Relaxed structures: Co2MnGa

In Co2MnGa, one Ga atom in 8 was replaced by Sb, Pt or Au. All runs used one cell of 32 atoms, in which the atoms and the lattice relaxed.

Sb substituting for Ga in Co2MnGa (Fm-3m), 1 in 8, spin-polarized, relaxed in r2SCAN:
{"group": "Fm-3m", "cell": {"a": 11.43}, "sites": [["Co", "32f", 0.1253, 0.1253, 0.1253], ["Co", "32f", 0.1271, 0.1271, 0.3729], ["Ga", "4a", 0, 0, 0], ["Ga", "24d", 0, 0.25, 0.25], ["Mn", "8c", 0.25, 0.25, 0.25], ["Mn", "24e", 0, 0, 0.2465], ["Sb", "4b", 0, 0, 0.5]]}

Sb substituting for Ga in Co2MnGa (Fm-3m), 1 in 8, spin-polarized, relaxed in PBEsol:
{"group": "Fm-3m", "cell": {"a": 11.34}, "sites": [["Co", "32f", 0.1252, 0.1252, 0.1252], ["Co", "32f", 0.1272, 0.1272, 0.3728], ["Ga", "4a", 0, 0, 0], ["Ga", "24d", 0, 0.25, 0.25], ["Mn", "8c", 0.25, 0.25, 0.25], ["Mn", "24e", 0, 0, 0.2464], ["Sb", "4b", 0, 0, 0.5]]}

Pt substituting for Ga in Co2MnGa (Fm-3m), 1 in 8, spin-polarized, relaxed in r2SCAN:
{"group": "Fm-3m", "cell": {"a": 11.454}, "sites": [["Co", "32f", 0.1253, 0.1253, 0.3747], ["Co", "32f", 0.1256, 0.1256, 0.1256], ["Ga", "4a", 0, 0, 0], ["Ga", "24d", 0, 0.25, 0.25], ["Mn", "8c", 0.25, 0.25, 0.25], ["Mn", "24e", 0, 0, 0.247], ["Pt", "4b", 0, 0, 0.5]]}

Pt substituting for Ga in Co2MnGa (Fm-3m), 1 in 8, spin-polarized, relaxed in PBEsol:
{"group": "Fm-3m", "cell": {"a": 11.309}, "sites": [["Co", "32f", 0.1251, 0.1251, 0.1251], ["Co", "32f", 0.127, 0.127, 0.373], ["Ga", "4a", 0, 0, 0], ["Ga", "24d", 0, 0.25, 0.25], ["Mn", "8c", 0.25, 0.25, 0.25], ["Mn", "24e", 0, 0, 0.2505], ["Pt", "4b", 0, 0, 0.5]]}

Au substituting for Ga in Co2MnGa (Fm-3m), 1 in 8, spin-polarized, relaxed in r2SCAN:
{"group": "Fm-3m", "cell": {"a": 11.452}, "sites": [["Au", "4b", 0, 0, 0.5], ["Co", "32f", 0.1258, 0.1258, 0.1258], ["Co", "32f", 0.1273, 0.1273, 0.3727], ["Ga", "4a", 0, 0, 0], ["Ga", "24d", 0, 0.25, 0.25], ["Mn", "8c", 0.25, 0.25, 0.25], ["Mn", "24e", 0, 0, 0.2478]]}

Au substituting for Ga in Co2MnGa (Fm-3m), 1 in 8, spin-polarized, relaxed in PBEsol:
{"group": "Fm-3m", "cell": {"a": 11.314}, "sites": [["Au", "4b", 0, 0, 0.5], ["Co", "32f", 0.1249, 0.1249, 0.1249], ["Co", "32f", 0.1292, 0.1292, 0.3708], ["Ga", "4a", 0, 0, 0], ["Ga", "24d", 0, 0.25, 0.25], ["Mn", "8c", 0.25, 0.25, 0.25], ["Mn", "24e", 0, 0, 0.2508]]}
